Relaxed structures: W3MoSSe7

One point defect at a time was put into W3MoSSe7: Se vacancy (site 2 of 7); Se vacancy (site 4 of 7); W-on-Se antisite (site 4 of 7). The perfect cell has 24 atoms. Its lattice was held, and the atoms relaxed.

W3MoSSe7 (Pm), relaxed in r2SCAN+rVV10:
{"group": "Pm", "cell": {"a": 5.689, "b": 3.285, "c": 13.072, "beta": 90.02}, "sites": [["Mo", "1a", 0.1711, 0, 0.247], ["S", "1b", 0.3339, 0.5, 0.1313], ["Se", "1a", 0.1665, 0, 0.6231], ["Se", "1a", 0.1674, 0, 0.8789], ["Se", "1a", 0.8332, 0, 0.1195], ["Se", "1a", 0.8334, 0, 0.3733], ["Se", "1b", 0.3329, 0.5, 0.3764], ["Se", "1b", 0.6663, 0.5, 0.8787], ["Se", "1b", 0.6668, 0.5, 0.6232], ["W", "1a", 0.8335, 0, 0.7511], ["W", "1b", 0.3332, 0.5, 0.7508], ["W", "1b", 0.6617, 0.5, 0.2467]]}

W3MoSSe7 (Pm), relaxed in rVV10:
{"group": "Pm", "cell": {"a": 5.776, "b": 3.336, "c": 13.101, "beta": 90.01}, "sites": [["Mo", "1a", 0.1714, 0, 0.2468], ["S", "1b", 0.3338, 0.5, 0.1299], ["Se", "1a", 0.1664, 0, 0.6211], ["Se", "1a", 0.1675, 0, 0.8812], ["Se", "1a", 0.8334, 0, 0.1172], ["Se", "1a", 0.8336, 0, 0.375], ["Se", "1b", 0.3327, 0.5, 0.3783], ["Se", "1b", 0.6661, 0.5, 0.8809], ["Se", "1b", 0.6669, 0.5, 0.6212], ["W", "1a", 0.8336, 0, 0.7512], ["W", "1b", 0.3331, 0.5, 0.7509], ["W", "1b", 0.6614, 0.5, 0.2464]]}

A neutral Se vacancy (site 2 of 7) in W3MoSSe7 (Pm), 24-atom cell, relaxed in r2SCAN+rVV10:
23
Lattice="-5.6889 3.2855 -0.0008 5.6889 3.2855 0.0008 -0.0019 -3.2855 -13.0716" pbc="T T T"
Se -4.748 0 -11.53
Se 0.986 0 -11.481
S -1.916 -1.68 -11.323
S -1.916 1.68 -11.323
Mo -0.98 0 -9.834
W -3.788 1.577 -9.843
W 1.901 1.708 -9.842
Mo -0.912 3.285 -9.82
Se 0.947 0 -8.198
Se -1.901 1.625 -8.141
Se 3.788 1.661 -8.14
Se -0.948 0 -4.939
Se -3.797 1.64 -4.939
Se 1.892 1.645 -4.938
Se -0.945 3.285 -4.94
W 0.946 0 -3.267
W -1.897 1.643 -3.271
W 3.792 1.642 -3.271
W 0.946 3.285 -3.263
Se 1.899 1.642 -1.597
Se -0.954 3.285 -1.595
Se 4.736 3.285 -1.597
Se 1.899 4.929 -1.597

A neutral Se vacancy (site 2 of 7) in W3MoSSe7 (Pm), 24-atom cell, relaxed in rVV10:
23
Lattice="-5.7762 3.336 -0.0007 5.7762 3.336 0.0007 -0.0017 -3.336 -13.1008" pbc="T T T"
Se -4.824 0 -11.588
Se 0.999 0 -11.529
S -1.946 -1.705 -11.361
S -1.946 1.705 -11.361
Mo -0.997 0 -9.855
W -3.848 1.595 -9.863
W 1.928 1.741 -9.862
Mo -0.923 3.336 -9.841
Se 0.961 0 -8.191
Se -1.929 1.652 -8.131
Se 3.847 1.684 -8.13
Se -0.961 0 -4.979
Se -3.855 1.665 -4.979
Se 1.922 1.671 -4.978
Se -0.958 3.336 -4.98
W 0.962 0 -3.275
W -1.925 1.669 -3.28
W 3.851 1.667 -3.279
W 0.961 3.336 -3.271
Se 1.929 1.667 -1.574
Se -0.968 3.336 -1.57
Se 4.808 3.336 -1.573
Se 1.929 5.005 -1.574

A neutral Se vacancy (site 4 of 7) in W3MoSSe7 (Pm), 24-atom cell, relaxed in r2SCAN+rVV10:
23
Lattice="-5.6889 3.2855 -0.0008 5.6889 3.2855 0.0008 -0.0019 -3.2855 -13.0716" pbc="T T T"
Se 0.945 0 -11.515
S -1.91 -1.622 -11.372
S -1.91 1.622 -11.372
Mo -0.978 0 -9.866
W -3.786 1.581 -9.865
W 1.903 1.704 -9.864
Mo -0.928 3.285 -9.876
Se 0.977 0 -8.231
Se 3.778 1.614 -8.193
Se -1.911 1.672 -8.194
Se 0.934 3.285 -8.192
Se -0.947 0 -4.904
Se -3.791 1.641 -4.904
Se 1.898 1.644 -4.903
Se -0.946 3.285 -4.901
W 0.949 0 -3.235
W -1.894 1.642 -3.232
W 3.795 1.643 -3.231
W 0.95 3.285 -3.229
Se 1.898 1.639 -1.561
Se -0.949 3.285 -1.56
Se 4.745 3.285 -1.557
Se 1.898 4.932 -1.561

A neutral Se vacancy (site 4 of 7) in W3MoSSe7 (Pm), 24-atom cell, relaxed in rVV10:
23
Lattice="-5.7762 3.336 -0.0007 5.7762 3.336 0.0007 -0.0017 -3.336 -13.1008" pbc="T T T"
Se 0.961 0 -11.573
S -1.938 -1.649 -11.42
S -1.938 1.649 -11.42
Mo -0.995 0 -9.897
W -3.844 1.6 -9.896
W 1.932 1.736 -9.895
Mo -0.939 3.336 -9.906
Se 0.99 0 -8.234
Se 3.838 1.64 -8.191
Se -1.938 1.696 -8.192
Se 0.948 3.336 -8.186
Se -0.962 0 -4.941
Se -3.849 1.666 -4.941
Se 1.927 1.67 -4.94
Se -0.96 3.336 -4.937
W 0.963 0 -3.24
W -1.923 1.667 -3.236
W 3.853 1.669 -3.236
W 0.964 3.336 -3.233
Se 1.927 1.663 -1.534
Se -0.965 3.336 -1.533
Se 4.817 3.336 -1.528
Se 1.927 5.009 -1.534

A neutral W-on-Se antisite (site 4 of 7) in W3MoSSe7 (Pm), 24-atom cell, spin-polarized, relaxed in r2SCAN+rVV10:
24
Lattice="-5.6889 3.2855 -0.0008 5.6889 3.2855 0.0008 -0.0019 -3.2855 -13.0716" pbc="T T T"
W -4.845 0 -11.651
Se 0.916 0 -11.599
S -1.911 -1.633 -11.44
S -1.911 1.633 -11.44
Mo -0.993 0 -9.917
W -3.781 1.612 -9.933
W 1.908 1.673 -9.932
Mo -1.016 3.285 -9.888
Se 0.918 0 -8.271
Se -1.909 1.613 -8.186
Se 3.78 1.673 -8.185
Se 0.929 3.285 -8.241
Se -0.927 0 -4.856
Se -3.765 1.638 -4.858
Se 1.924 1.648 -4.857
Se -0.923 3.285 -4.855
W 0.973 0 -3.196
W -1.868 1.644 -3.178
W 3.821 1.642 -3.177
W 0.969 3.285 -3.176
Se 1.916 1.628 -1.509
Se -0.928 3.285 -1.507
Se 4.785 3.285 -1.498
Se 1.916 4.943 -1.509

A neutral W-on-Se antisite (site 4 of 7) in W3MoSSe7 (Pm), 24-atom cell, spin-polarized, relaxed in rVV10 (doubtful):
24
Lattice="-5.7762 3.336 -0.0007 5.7762 3.336 0.0007 -0.0017 -3.336 -13.1008" pbc="T T T"
W -4.934 0 -11.693
Se 0.914 0 -11.636
S -1.961 -1.656 -11.458
S -1.961 1.656 -11.458
W -3.878 1.585 -9.966
W 1.899 1.751 -9.965
Mo -1.027 0 -9.927
Mo -0.932 3.336 -9.948
Se 0.931 0 -8.268
Se -1.943 1.648 -8.176
Se 3.833 1.688 -8.176
Se 0.952 3.336 -8.158
Se -0.934 0 -4.906
Se -3.816 1.665 -4.907
Se 1.96 1.671 -4.906
Se -0.935 3.336 -4.907
W 0.994 0 -3.211
W -1.889 1.67 -3.193
W 3.887 1.666 -3.192
W 0.987 3.336 -3.196
Se 1.953 1.657 -1.495
Se -0.937 3.336 -1.492
Se 4.863 3.336 -1.481
Se 1.953 5.015 -1.495
